Relaxed structures: LaGd3Cd12

In LaGd3Cd12, every La atom was replaced by Mg, Ca or Y. Each began in the structure of LaGd3Cd12, and the atoms and the lattice relaxed within its symmetry.

Gd3MgCd12 (P-6m2), spin-polarized, relaxed in r2SCAN:
{"group": "P-6m2", "cell": {"a": 6.587, "c": 9.896}, "sites": [["Cd", "3j", 0.5019, 0.0039, 0], ["Cd", "3k", 0.5111, 0.0222, 0.5], ["Cd", "6n", 0.3413, 0.1707, 0.2414], ["Gd", "1b", 0, 0, 0.5], ["Gd", "2h", "1/3", "2/3", 0.2573], ["Mg", "1a", 0, 0, 0]]}

CaGd3Cd12 (P-6m2), spin-polarized, relaxed in r2SCAN:
{"group": "P-6m2", "cell": {"a": 6.657, "c": 9.915}, "sites": [["Ca", "1a", 0, 0, 0], ["Cd", "3j", 0.5066, 0.0133, 0], ["Cd", "3k", 0.5076, 0.0152, 0.5], ["Cd", "6n", 0.3494, 0.1747, 0.2498], ["Gd", "1b", 0, 0, 0.5], ["Gd", "2h", "1/3", "2/3", 0.2507]]}

Gd3YCd12 (P-6m2), spin-polarized, relaxed in r2SCAN:
{"group": "P-6m2", "cell": {"a": 6.634, "c": 9.883}, "sites": [["Cd", "3j", 0.5058, 0.0116, 0], ["Cd", "3k", 0.5081, 0.0161, 0.5], ["Cd", "6n", 0.3465, 0.1733, 0.2488], ["Gd", "1b", 0, 0, 0.5], ["Gd", "2h", "1/3", "2/3", 0.2509], ["Y", "1a", 0, 0, 0]]}
